Relaxed structures: Zn4SeSTe2

In Zn4SeSTe2, every Zn atom was replaced by Mg or Cd. Each began in the structure of Zn4SeSTe2, and the atoms and the lattice relaxed within its symmetry.

Zn4SeSTe2 (Aem2), relaxed in PBEsol (VASP):
{"group": "Aem2", "cell": {"a": 8.19, "b": 8.186, "c": 11.514}, "sites": [["S", "4c", 0.2616, 0.25, 0.25], ["Se", "4b", 0.5, 0, 0.0001], ["Te", "4a", 0, 0, 0.4998], ["Te", "4c", 0.254, 0.25, 0.7498], ["Zn", "4c", 0.0249, 0.25, 0.1374], ["Zn", "4c", 0.4836, 0.25, 0.1198], ["Zn", "8d", 0.2628, 0.0203, 0.3716]]}

Zn4SeSTe2 (Aem2), relaxed in optPBE-vdW (VASP):
{"group": "Aem2", "cell": {"a": 8.374, "b": 8.37, "c": 11.777}, "sites": [["S", "4c", 0.2611, 0.25, 0.25], ["Se", "4b", 0.5, 0, 0], ["Te", "4a", 0, 0, 0.4998], ["Te", "4c", 0.2541, 0.25, 0.7498], ["Zn", "4c", 0.0245, 0.25, 0.1368], ["Zn", "4c", 0.4841, 0.25, 0.1202], ["Zn", "8d", 0.2627, 0.0198, 0.3717]]}

Zn4SeSTe2 (Aem2), relaxed in WC (SIESTA):
{"group": "Aem2", "cell": {"a": 8.26, "b": 8.25, "c": 11.582}, "sites": [["S", "4c", 0.2614, 0.25, 0.25], ["Se", "4b", 0.5, 0, 0.0003], ["Te", "4a", 0, 0, 0.4995], ["Te", "4c", 0.2554, 0.25, 0.7496], ["Zn", "4c", 0.025, 0.25, 0.1383], ["Zn", "4c", 0.4815, 0.25, 0.1195], ["Zn", "8d", 0.2638, 0.0213, 0.3714]]}

Mg4SeSTe2 (Aem2), relaxed in optPBE-vdW (VASP):
{"group": "Aem2", "cell": {"a": 8.761, "b": 8.742, "c": 12.249}, "sites": [["Mg", "4c", 0.0229, 0.25, 0.1388], ["Mg", "4c", 0.4795, 0.25, 0.1186], ["Mg", "8d", 0.265, 0.0214, 0.3717], ["S", "4c", 0.2606, 0.25, 0.2499], ["Se", "4b", 0.5, 0, 0.0006], ["Te", "4a", 0, 0, 0.499], ["Te", "4c", 0.258, 0.25, 0.7496]]}

Mg4SeSTe2 (Aem2), relaxed in r2SCAN (VASP):
{"group": "Aem2", "cell": {"a": 8.693, "b": 8.673, "c": 12.151}, "sites": [["Mg", "4c", 0.0222, 0.25, 0.1391], ["Mg", "4c", 0.479, 0.25, 0.1181], ["Mg", "8d", 0.2654, 0.0215, 0.3718], ["S", "4c", 0.2604, 0.25, 0.2498], ["Se", "4b", 0.5, 0, 0.0006], ["Te", "4a", 0, 0, 0.499], ["Te", "4c", 0.2588, 0.25, 0.7497]]}

Mg4SeSTe2 (Aem2), relaxed in HSE06 (VASP):
{"group": "Aem2", "cell": {"a": 8.691, "b": 8.671, "c": 12.161}, "sites": [["Mg", "4c", 0.0226, 0.25, 0.139], ["Mg", "4c", 0.4793, 0.25, 0.1183], ["Mg", "8d", 0.2652, 0.0213, 0.3718], ["S", "4c", 0.2605, 0.25, 0.2499], ["Se", "4b", 0.5, 0, 0.0006], ["Te", "4a", 0, 0, 0.499], ["Te", "4c", 0.2583, 0.25, 0.7496]]}

Mg4SeSTe2 (Aem2), relaxed in WC (SIESTA):
{"group": "Aem2", "cell": {"a": 8.74, "b": 8.716, "c": 12.19}, "sites": [["Mg", "4c", 0.0214, 0.25, 0.1394], ["Mg", "4c", 0.4782, 0.25, 0.1179], ["Mg", "8d", 0.265, 0.0212, 0.3718], ["S", "4c", 0.26, 0.25, 0.2499], ["Se", "4b", 0.5, 0, 0.0007], ["Te", "4a", 0, 0, 0.4989], ["Te", "4c", 0.2597, 0.25, 0.7496]]}

Cd4SeSTe2 (Aem2), relaxed in optPBE-vdW (VASP):
{"group": "Aem2", "cell": {"a": 9.013, "b": 9.008, "c": 12.677}, "sites": [["Cd", "4c", 0.0211, 0.25, 0.1365], ["Cd", "4c", 0.4852, 0.25, 0.1197], ["Cd", "8d", 0.2613, 0.0177, 0.3721], ["S", "4c", 0.2604, 0.25, 0.2499], ["Se", "4b", 0.5, 0, 0.0003], ["Te", "4a", 0, 0, 0.4997], ["Te", "4c", 0.2549, 0.25, 0.7498]]}

Cd4SeSTe2 (Aem2), relaxed in r2SCAN (VASP):
{"group": "Aem2", "cell": {"a": 8.894, "b": 8.891, "c": 12.519}, "sites": [["Cd", "4c", 0.0206, 0.25, 0.1368], ["Cd", "4c", 0.4845, 0.25, 0.1193], ["Cd", "8d", 0.2616, 0.0179, 0.3721], ["S", "4c", 0.2602, 0.25, 0.2499], ["Se", "4b", 0.5, 0, 0.0003], ["Te", "4a", 0, 0, 0.4997], ["Te", "4c", 0.2556, 0.25, 0.7498]]}

Cd4SeSTe2 (Aem2), relaxed in HSE06 (VASP):
{"group": "Aem2", "cell": {"a": 8.9, "b": 8.892, "c": 12.55}, "sites": [["Cd", "4c", 0.0205, 0.25, 0.1365], ["Cd", "4c", 0.4849, 0.25, 0.1196], ["Cd", "8d", 0.2615, 0.0177, 0.3722], ["S", "4c", 0.2599, 0.25, 0.2499], ["Se", "4b", 0.5, 0, 0.0002], ["Te", "4a", 0, 0, 0.4996], ["Te", "4c", 0.2552, 0.25, 0.7498]]}

Cd4SeSTe2 (Aem2), relaxed in WC (SIESTA):
{"group": "Aem2", "cell": {"a": 8.832, "b": 8.826, "c": 12.409}, "sites": [["Cd", "4c", 0.0216, 0.25, 0.1373], ["Cd", "4c", 0.4839, 0.25, 0.1194], ["Cd", "8d", 0.2616, 0.0188, 0.3718], ["S", "4c", 0.2605, 0.25, 0.2499], ["Se", "4b", 0.5, 0, 0.0004], ["Te", "4a", 0, 0, 0.4996], ["Te", "4c", 0.2553, 0.25, 0.7498]]}
